Relaxed structures: TaNb2N3

One point defect at a time was put into strained TaNb2N3: Nb vacancy; Ta-on-Nb antisite; Ta vacancy. The perfect cell has 24 atoms. Its lattice was held, and the atoms relaxed.

A neutral Nb vacancy in TaNb2N3 (R32), under -1% of biaxial strain in the (0001) plane, 24-atom cell, spin-polarized, relaxed in PBEsol (GPAW):
{"group": "R3", "cell": {"a": 10.052, "c": 8.608}, "sites": [["N", "9b", 0.002, 0.1749, 0.1599], ["N", "9b", 0.0026, 0.6683, 0.1667], ["N", "9b", 0.1578, 0.4901, 0.1733], ["N", "9b", 0.1644, 0.001, 0.8332], ["Nb", "3a", 0, 0, 0.6557], ["Nb", "9b", 0.1655, 0.3334, 0.6674], ["Nb", "9b", 0.1661, 0.3377, 0.9997], ["Ta", "3a", 0, 0, 0.0106], ["Ta", "9b", 0.0049, 0.499, 0.9997]]}

A neutral Ta-on-Nb antisite in TaNb2N3 (R32), under -1% of biaxial strain in the (0001) plane, 24-atom cell, relaxed in PBEsol (GPAW):
{"group": "R3", "cell": {"a": 10.052, "c": 8.608}, "sites": [["N", "9b", 0.0001, 0.1672, 0.4997], ["N", "9b", 0.0001, 0.6679, 0.5], ["N", "9b", 0.0011, 0.1659, 0.167], ["N", "9b", 0.1669, 0.0013, 0.8333], ["Nb", "3a", 0, 0, 0.6666], ["Nb", "9b", 0, 0.4999, 0.3338], ["Nb", "9b", 0.0002, 0.5003, 0.6662], ["Ta", "3a", 0, 0, 0.3338], ["Ta", "3a", 0, 0, 0.9996], ["Ta", "9b", 0.1666, 0.833, 0.3333]]}

A neutral Ta vacancy in TaNb2N3 (R32), under -1% of biaxial strain in the (0001) plane, 24-atom cell, spin-polarized, relaxed in PBEsol (GPAW):
{"group": "R32", "cell": {"a": 10.052, "c": 8.608}, "sites": [["N", "9e", 0, 0.1652, 0.5], ["N", "9e", 0, 0.6667, 0.5], ["N", "18f", 0.0004, 0.1758, 0.8258], ["Nb", "6c", 0, 0, 0.3228], ["Nb", "18f", 0.0059, 0.5, 0.6659], ["Ta", "9d", 0, 0.4989, 0]]}
